Relaxed structures: MnNi2Al3

In MnNi2Al3, one Al atom in 12 (13-fold site) was replaced by Hg or Tl. All runs used one cell of 24 atoms, in which the atoms and the lattice relaxed.

MnNi2Al3 (P4/mmm), spin-polarized, relaxed in r2SCAN+rVV10:
{"group": "P4/mmm", "cell": {"a": 2.813, "c": 9.337}, "sites": [["Al", "1d", 0.5, 0.5, 0.5], ["Al", "2h", 0.5, 0.5, 0.1859], ["Mn", "1a", 0, 0, 0], ["Ni", "2g", 0, 0, 0.3441]]}

MnNi2Al3 (P4/mmm), spin-polarized, relaxed in HSE06:
{"group": "P4/mmm", "cell": {"a": 2.848, "c": 9.491}, "sites": [["Al", "1d", 0.5, 0.5, 0.5], ["Al", "2h", 0.5, 0.5, 0.1946], ["Mn", "1a", 0, 0, 0], ["Ni", "2g", 0, 0, 0.3476]]}

MnNi2Al3 (P4/mmm), spin-polarized, relaxed in HISS (doubtful):
{"group": "P4/mmm", "cell": {"a": 2.828, "c": 9.83}, "sites": [["Al", "1d", 0.5, 0.5, 0.5], ["Al", "2h", 0.5, 0.5, 0.2066], ["Mn", "1a", 0, 0, 0], ["Ni", "2g", 0, 0, 0.3527]]}

Hg substituting for Al (13-fold site) in MnNi2Al3 (P4/mmm), 1 in 12, spin-polarized, relaxed in r2SCAN:
{"group": "I4mm", "cell": {"a": 5.676, "c": 19.059}, "sites": [["Al", "2a", 0, 0, 0.0024], ["Al", "2a", 0, 0, 0.1551], ["Al", "2a", 0, 0, 0.5003], ["Al", "2a", 0, 0, 0.6534], ["Al", "2a", 0, 0, 0.8449], ["Al", "4b", 0, 0.5, 0.0012], ["Al", "4b", 0, 0.5, 0.1545], ["Al", "4b", 0, 0.5, 0.3459], ["Hg", "2a", 0, 0, 0.3396], ["Mn", "8c", 0.2429, 0.2429, 0.7461], ["Ni", "8c", 0.2428, 0.2428, 0.9268], ["Ni", "8c", 0.2498, 0.2498, 0.5774]]}

Hg substituting for Al (13-fold site) in MnNi2Al3 (P4/mmm), 1 in 12, spin-polarized, relaxed in PBEsol:
{"group": "I4mm", "cell": {"a": 5.638, "c": 18.606}, "sites": [["Al", "2a", 0, 0, 0.0023], ["Al", "2a", 0, 0, 0.1608], ["Al", "2a", 0, 0, 0.5005], ["Al", "2a", 0, 0, 0.6568], ["Al", "2a", 0, 0, 0.8401], ["Al", "4b", 0, 0.5, 0.0012], ["Al", "4b", 0, 0.5, 0.1592], ["Al", "4b", 0, 0.5, 0.3399], ["Hg", "2a", 0, 0, 0.3368], ["Mn", "8c", 0.2406, 0.2406, 0.746], ["Ni", "8c", 0.2427, 0.2427, 0.9242], ["Ni", "8c", 0.2495, 0.2495, 0.0802]]}

Hg substituting for Al (13-fold site) in MnNi2Al3 (P4/mmm), 1 in 12, spin-polarized, relaxed in r2SCAN+rVV10:
{"group": "I4mm", "cell": {"a": 5.661, "c": 18.996}, "sites": [["Al", "2a", 0, 0, 0.0022], ["Al", "2a", 0, 0, 0.1555], ["Al", "2a", 0, 0, 0.5003], ["Al", "2a", 0, 0, 0.6536], ["Al", "2a", 0, 0, 0.8447], ["Al", "4b", 0, 0.5, 0.0012], ["Al", "4b", 0, 0.5, 0.1548], ["Al", "4b", 0, 0.5, 0.3456], ["Hg", "2a", 0, 0, 0.3394], ["Mn", "8c", 0.2427, 0.2427, 0.7462], ["Ni", "8c", 0.2431, 0.2431, 0.9266], ["Ni", "8c", 0.2499, 0.2499, 0.5775]]}

Hg substituting for Al (13-fold site) in MnNi2Al3 (P4/mmm), 1 in 12, spin-polarized, relaxed in HSE06 (doubtful: the cells may be in different spin or electronic states, so their differences needn't come from the stated change):
{"group": "I4mm", "cell": {"a": 5.689, "c": 19.842}, "sites": [["Al", "2a", 0, 0, 0.002], ["Al", "2a", 0, 0, 0.1475], ["Al", "2a", 0, 0, 0.4992], ["Al", "2a", 0, 0, 0.6467], ["Al", "2a", 0, 0, 0.8521], ["Al", "4b", 0, 0.5, 0.0011], ["Al", "4b", 0, 0.5, 0.1474], ["Al", "4b", 0, 0.5, 0.3539], ["Hg", "2a", 0, 0, 0.3434], ["Mn", "8c", 0.2457, 0.2457, 0.747], ["Ni", "8c", 0.2428, 0.2428, 0.9296], ["Ni", "8c", 0.2492, 0.2492, 0.5745]]}

Hg substituting for Al (13-fold site) in MnNi2Al3 (P4/mmm), 1 in 12, spin-polarized, relaxed in HISS:
{"group": "I4mm", "cell": {"a": 5.682, "c": 19.887}, "sites": [["Al", "2a", 0, 0, 0.0017], ["Al", "2a", 0, 0, 0.1457], ["Al", "2a", 0, 0, 0.4991], ["Al", "2a", 0, 0, 0.6448], ["Al", "2a", 0, 0, 0.8543], ["Al", "4b", 0, 0.5, 0.0011], ["Al", "4b", 0, 0.5, 0.1455], ["Al", "4b", 0, 0.5, 0.3559], ["Hg", "2a", 0, 0, 0.3444], ["Mn", "8c", 0.246, 0.246, 0.7473], ["Ni", "8c", 0.243, 0.243, 0.9303], ["Ni", "8c", 0.2493, 0.2493, 0.5737]]}

Tl substituting for Al (13-fold site) in MnNi2Al3 (P4/mmm), 1 in 12, spin-polarized, relaxed in r2SCAN:
{"group": "I4mm", "cell": {"a": 5.691, "c": 19.081}, "sites": [["Al", "2a", 0, 0, 0.0027], ["Al", "2a", 0, 0, 0.1547], ["Al", "2a", 0, 0, 0.5015], ["Al", "2a", 0, 0, 0.6528], ["Al", "2a", 0, 0, 0.8449], ["Al", "4b", 0, 0.5, 0.0014], ["Al", "4b", 0, 0.5, 0.1542], ["Al", "4b", 0, 0.5, 0.3458], ["Mn", "8c", 0.2419, 0.2419, 0.7455], ["Ni", "8c", 0.2427, 0.2427, 0.9272], ["Ni", "8c", 0.2499, 0.2499, 0.0774], ["Tl", "2a", 0, 0, 0.3399]]}

Tl substituting for Al (13-fold site) in MnNi2Al3 (P4/mmm), 1 in 12, spin-polarized, relaxed in PBEsol:
{"group": "I4mm", "cell": {"a": 5.643, "c": 18.698}, "sites": [["Al", "2a", 0, 0, 0.0028], ["Al", "2a", 0, 0, 0.1601], ["Al", "2a", 0, 0, 0.5017], ["Al", "2a", 0, 0, 0.6565], ["Al", "2a", 0, 0, 0.84], ["Al", "4b", 0, 0.5, 0.0015], ["Al", "4b", 0, 0.5, 0.159], ["Al", "4b", 0, 0.5, 0.3397], ["Mn", "8c", 0.2406, 0.2406, 0.7455], ["Ni", "8c", 0.2422, 0.2422, 0.9245], ["Ni", "8c", 0.2494, 0.2494, 0.0804], ["Tl", "2a", 0, 0, 0.3369]]}

Tl substituting for Al (13-fold site) in MnNi2Al3 (P4/mmm), 1 in 12, spin-polarized, relaxed in r2SCAN+rVV10:
{"group": "I4mm", "cell": {"a": 5.677, "c": 19.014}, "sites": [["Al", "2a", 0, 0, 0.0026], ["Al", "2a", 0, 0, 0.1551], ["Al", "2a", 0, 0, 0.5015], ["Al", "2a", 0, 0, 0.653], ["Al", "2a", 0, 0, 0.8447], ["Al", "4b", 0, 0.5, 0.0014], ["Al", "4b", 0, 0.5, 0.1545], ["Al", "4b", 0, 0.5, 0.3455], ["Mn", "8c", 0.2418, 0.2418, 0.7456], ["Ni", "8c", 0.2429, 0.2429, 0.927], ["Ni", "8c", 0.2498, 0.2498, 0.0775], ["Tl", "2a", 0, 0, 0.3397]]}

Tl substituting for Al (13-fold site) in MnNi2Al3 (P4/mmm), 1 in 12, spin-polarized, relaxed in HSE06:
{"group": "I4mm", "cell": {"a": 5.736, "c": 19.329}, "sites": [["Al", "2a", 0, 0, 0.0025], ["Al", "2a", 0, 0, 0.1508], ["Al", "2a", 0, 0, 0.5011], ["Al", "2a", 0, 0, 0.6496], ["Al", "2a", 0, 0, 0.8488], ["Al", "4b", 0, 0.5, 0.0014], ["Al", "4b", 0, 0.5, 0.1504], ["Al", "4b", 0, 0.5, 0.3505], ["Mn", "8c", 0.2433, 0.2433, 0.7454], ["Ni", "8c", 0.2423, 0.2423, 0.9287], ["Ni", "8c", 0.2498, 0.2498, 0.5759], ["Tl", "2a", 0, 0, 0.3426]]}

Tl substituting for Al (13-fold site) in MnNi2Al3 (P4/mmm), 1 in 12, spin-polarized, relaxed in HISS (doubtful):
{"group": "I4mm", "cell": {"a": 5.713, "c": 19.825}, "sites": [["Al", "2a", 0, 0, 0.0023], ["Al", "2a", 0, 0, 0.1451], ["Al", "2a", 0, 0, 0.5007], ["Al", "2a", 0, 0, 0.6446], ["Al", "2a", 0, 0, 0.8538], ["Al", "4b", 0, 0.5, 0.0014], ["Al", "4b", 0, 0.5, 0.1451], ["Al", "4b", 0, 0.5, 0.3561], ["Mn", "8c", 0.2455, 0.2455, 0.7462], ["Ni", "8c", 0.2422, 0.2422, 0.9304], ["Ni", "8c", 0.2493, 0.2493, 0.5738], ["Tl", "2a", 0, 0, 0.3466]]}
